Relaxed structures: Pt2Ni2Cu5Al

Films of Pt2Ni2Cu5Al with (100) faces were cut to different thicknesses. Each has the bulk's composition, and bare surfaces. Indices refer to the conventional cell of the ordered crystal (C2). The in-plane lattice was held at the bulk's, and all atoms relaxed.

The (100) surface of Pt2Ni2Cu5Al (C2), 4.2 Å film, relaxed in r2SCAN:
20
Lattice="13.0601 0 0 0 4.4874 0 0 0 15.099" pbc="T T F"
Cu 3.875 0.735 6.409
Cu 1.346 0.765 6.391
Pt 5.192 2.961 6.419
Cu 6.544 0.752 6.48
Pt 0.057 2.985 6.491
Ni 2.608 3.002 6.483
Cu 9.175 0.739 6.641
Cu 11.723 0.748 6.557
Al 7.866 2.97 6.59
Ni 10.384 2.969 6.697
Ni 3.854 3.704 8.402
Cu 2.645 1.447 8.458
Cu 5.193 1.437 8.542
Al 1.336 3.703 8.509
Cu 0.014 1.433 8.619
Pt 6.588 3.688 8.608
Ni 9.138 3.671 8.616
Cu 7.876 1.421 8.708
Cu 10.405 1.451 8.69
Pt 11.722 3.712 8.68

The (100) surface of Pt2Ni2Cu5Al (C2), 4.2 Å film, relaxed in PBEsol:
20
Lattice="13.0061 0 0 0 4.47 0 0 0 15.099" pbc="T T F"
Cu 3.858 0.73 6.424
Cu 1.336 0.761 6.407
Pt 5.166 2.948 6.431
Cu 6.507 0.746 6.483
Pt 0.053 2.974 6.501
Ni 2.594 2.987 6.502
Cu 9.144 0.731 6.629
Cu 11.682 0.743 6.553
Al 7.835 2.953 6.569
Ni 10.353 2.951 6.681
Ni 3.85 3.696 8.418
Cu 2.641 1.446 8.47
Cu 5.179 1.434 8.546
Al 1.332 3.694 8.53
Cu 0.004 1.431 8.616
Pt 6.556 3.673 8.598
Ni 9.097 3.66 8.597
Cu 7.839 1.416 8.692
Cu 10.361 1.447 8.675
Pt 11.669 3.699 8.668

The (100) surface of Pt2Ni2Cu5Al (C2), 6.3 Å film, relaxed in r2SCAN:
30
Lattice="13.0601 0 0 0 4.4874 0 0 0 17.1981" pbc="T T F"
Pt 5.182 2.937 6.432
Cu 3.877 0.707 6.526
Cu 6.522 0.739 6.459
Cu 9.169 0.722 6.53
Cu 1.374 0.767 6.515
Cu 11.734 0.761 6.492
Pt 0.077 2.997 6.538
Al 7.852 2.97 6.5
Ni 10.352 2.947 6.57
Ni 2.632 2.984 6.639
Cu 2.664 1.457 8.599
Cu 5.196 1.457 8.599
Cu 7.891 1.457 8.599
Cu 10.368 1.457 8.599
Cu 13.051 1.457 8.599
Al 1.375 3.701 8.599
Ni 3.951 3.701 8.599
Pt 6.592 3.701 8.599
Ni 9.142 3.701 8.599
Pt 11.597 3.701 8.599
Ni 2.632 4.418 10.559
Ni 10.352 4.455 10.628
Cu 1.374 2.147 10.683
Cu 3.877 2.207 10.672
Cu 6.522 2.175 10.74
Cu 9.169 2.192 10.668
Cu 11.734 2.153 10.706
Pt 0.077 4.405 10.66
Al 7.852 4.432 10.698
Pt 5.182 4.464 10.766

The (100) surface of Pt2Ni2Cu5Al (C2), 6.3 Å film, relaxed in PBEsol:
30
Lattice="13.0061 0 0 0 4.47 0 0 0 17.1981" pbc="T T F"
Pt 5.157 2.924 6.445
Cu 3.86 0.701 6.533
Cu 6.487 0.733 6.471
Cu 9.139 0.714 6.541
Cu 11.691 0.75 6.497
Cu 1.361 0.758 6.517
Pt 0.067 2.978 6.54
Al 7.824 2.952 6.497
Ni 10.328 2.93 6.572
Ni 2.617 2.965 6.639
Cu 2.653 1.451 8.599
Cu 5.178 1.451 8.599
Cu 7.854 1.451 8.599
Cu 10.33 1.451 8.599
Cu 12.992 1.451 8.599
Al 1.365 3.686 8.599
Ni 3.933 3.686 8.599
Pt 6.559 3.686 8.599
Ni 9.103 3.686 8.599
Pt 11.558 3.686 8.599
Ni 2.617 4.407 10.559
Ni 10.328 4.443 10.627
Cu 1.361 2.144 10.681
Cu 3.86 2.201 10.665
Cu 6.487 2.17 10.727
Cu 9.139 2.189 10.657
Cu 11.691 2.153 10.701
Pt 0.067 4.395 10.658
Al 7.824 4.42 10.701
Pt 5.157 4.448 10.753

The (100) surface of Pt2Ni2Cu5Al (C2), 8.4 Å film, relaxed in r2SCAN:
40
Lattice="13.0601 0 0 0 4.4874 0 0 0 19.2971" pbc="T T F"
Cu 3.88 0.712 6.51
Cu 6.54 0.743 6.472
Cu 1.375 0.761 6.486
Cu 11.723 0.75 6.489
Pt 0.076 2.99 6.504
Pt 5.196 2.953 6.457
Al 7.863 2.963 6.511
Cu 9.162 0.709 6.557
Ni 10.338 2.936 6.595
Ni 2.638 2.982 6.602
Cu 0.001 1.439 8.578
Cu 2.649 1.443 8.584
Cu 10.375 1.427 8.631
Cu 5.185 1.455 8.58
Cu 7.903 1.454 8.633
Al 1.367 3.699 8.574
Ni 3.884 3.695 8.574
Pt 6.606 3.709 8.631
Pt 11.623 3.673 8.581
Ni 9.159 3.678 8.65
Ni 2.629 4.452 10.647
Cu 1.373 2.189 10.664
Cu 3.845 2.216 10.666
Cu 6.531 2.203 10.719
Cu 9.179 2.199 10.713
Cu 11.715 2.188 10.717
Pt 0.076 4.42 10.666
Al 7.897 4.431 10.723
Ni 10.414 4.435 10.723
Pt 5.093 4.457 10.717
Ni 3.808 0.706 12.702
Ni 9.168 0.66 12.695
Cu 2.632 2.934 12.74
Al 1.333 0.68 12.786
Pt 6.606 0.653 12.793
Pt 11.726 0.689 12.84
Cu 0.01 2.9 12.825
Cu 5.193 2.892 12.808
Cu 7.905 2.882 12.811
Cu 10.41 2.931 12.787

The (100) surface of Pt2Ni2Cu5Al (C2), 8.4 Å film, relaxed in PBEsol:
40
Lattice="13.0061 0 0 0 4.47 0 0 0 19.2971" pbc="T T F"
Cu 3.862 0.704 6.521
Cu 6.504 0.734 6.482
Cu 11.682 0.739 6.499
Cu 1.361 0.752 6.494
Pt 5.169 2.937 6.466
Al 7.833 2.944 6.508
Pt 0.067 2.97 6.512
Cu 9.132 0.699 6.568
Ni 10.312 2.918 6.602
Ni 2.621 2.963 6.61
Cu 2.639 1.436 8.591
Cu 5.168 1.447 8.584
Cu 7.865 1.445 8.631
Cu 10.336 1.422 8.635
Cu 13.002 1.434 8.586
Al 1.36 3.684 8.58
Ni 3.875 3.679 8.578
Pt 6.57 3.69 8.626
Pt 11.583 3.661 8.586
Ni 9.12 3.663 8.65
Ni 2.617 4.435 10.647
Cu 1.362 2.183 10.666
Cu 3.833 2.206 10.662
Cu 6.499 2.194 10.711
Cu 9.142 2.192 10.706
Cu 11.672 2.181 10.713
Pt 0.067 4.408 10.671
Pt 5.08 4.438 10.711
Al 7.863 4.414 10.717
Ni 10.378 4.419 10.719
Ni 3.809 0.711 12.695
Ni 9.124 0.666 12.687
Cu 2.629 2.929 12.729
Al 1.33 0.684 12.789
Pt 6.57 0.658 12.785
Pt 11.672 0.692 12.831
Cu 0.001 2.894 12.815
Cu 5.179 2.89 12.798
Cu 7.864 2.876 12.803
Cu 10.365 2.925 12.776
